Relaxed structures: CaCu4As2

Shear strain was applied to CaCu4As2 between [11-20] and [1-100]. The strain is the decrease of the right angle between them, in hundredths of a radian. Only the atoms relaxed in the strained cells.

CaCu4As2 (R-3m), relaxed in r2SCAN (VASP):
{"group": "R-3m", "cell": {"a": 4.123, "c": 22.672}, "sites": [["As", "6c", 0, 0, 0.2522], ["Ca", "3a", 0, 0, 0], ["Cu", "6c", 0, 0, 0.1447], ["Cu", "6c", 0, 0, 0.4383]]}

CaCu4As2 (R-3m), relaxed in PBEsol (VASP):
{"group": "R-3m", "cell": {"a": 4.099, "c": 22.391}, "sites": [["As", "6c", 0, 0, 0.2528], ["Ca", "3a", 0, 0, 0], ["Cu", "6c", 0, 0, 0.1443], ["Cu", "6c", 0, 0, 0.4383]]}

CaCu4As2 (R-3m), +1.2% shear strain between [11-20] and [1-100], relaxed in r2SCAN (VASP):
{"group": "P-1", "cell": {"a": 4.102, "b": 4.123, "c": 7.919, "alpha": 75.02, "beta": 75.04, "gamma": 60.52}, "sites": [["As", "2i", 0.2526, 0.2493, 0.2434], ["Ca", "1a", 0, 0, 0], ["Cu", "2i", 0.1443, 0.1457, 0.5658], ["Cu", "2i", 0.4379, 0.44, 0.6851]]}

CaCu4As2 (R-3m), +1.2% shear strain between [11-20] and [1-100], relaxed in PBEsol (VASP):
{"group": "P-1", "cell": {"a": 4.077, "b": 4.099, "c": 7.826, "alpha": 74.93, "beta": 74.95, "gamma": 60.52}, "sites": [["As", "2i", 0.2529, 0.2501, 0.2415], ["Ca", "1a", 0, 0, 0], ["Cu", "2i", 0.1443, 0.1449, 0.567], ["Cu", "2i", 0.4382, 0.4398, 0.6852]]}

CaCu4As2 (R-3m), +2.4% shear strain between [11-20] and [1-100], relaxed in r2SCAN (VASP):
{"group": "P-1", "cell": {"a": 4.081, "b": 4.124, "c": 7.915, "alpha": 75.12, "beta": 75.17, "gamma": 61.03}, "sites": [["As", "2i", 0.2526, 0.2465, 0.2434], ["Ca", "1a", 0, 0, 0], ["Cu", "2i", 0.1444, 0.1463, 0.5658], ["Cu", "2i", 0.438, 0.4415, 0.685]]}

CaCu4As2 (R-3m), +2.4% shear strain between [11-20] and [1-100], relaxed in PBEsol (VASP):
{"group": "P-1", "cell": {"a": 4.056, "b": 4.099, "c": 7.822, "alpha": 75.03, "beta": 75.08, "gamma": 61.03}, "sites": [["As", "2i", 0.2532, 0.2474, 0.2415], ["Ca", "1a", 0, 0, 0], ["Cu", "2i", 0.1442, 0.1454, 0.567], ["Cu", "2i", 0.438, 0.4412, 0.6851]]}

CaCu4As2 (R-3m), +3.6% shear strain between [11-20] and [1-100], relaxed in r2SCAN (VASP):
{"group": "P-1", "cell": {"a": 4.059, "b": 4.124, "c": 7.912, "alpha": 75.21, "beta": 75.3, "gamma": 61.56}, "sites": [["As", "2i", 0.2528, 0.2438, 0.2434], ["Ca", "1a", 0, 0, 0], ["Cu", "2i", 0.1444, 0.1468, 0.5658], ["Cu", "2i", 0.438, 0.4429, 0.6849]]}

CaCu4As2 (R-3m), +3.6% shear strain between [11-20] and [1-100], relaxed in PBEsol (VASP):
{"group": "P-1", "cell": {"a": 4.035, "b": 4.099, "c": 7.819, "alpha": 75.13, "beta": 75.21, "gamma": 61.56}, "sites": [["As", "2i", 0.2535, 0.2447, 0.2416], ["Ca", "1a", 0, 0, 0], ["Cu", "2i", 0.144, 0.1459, 0.567], ["Cu", "2i", 0.4378, 0.4426, 0.6851]]}
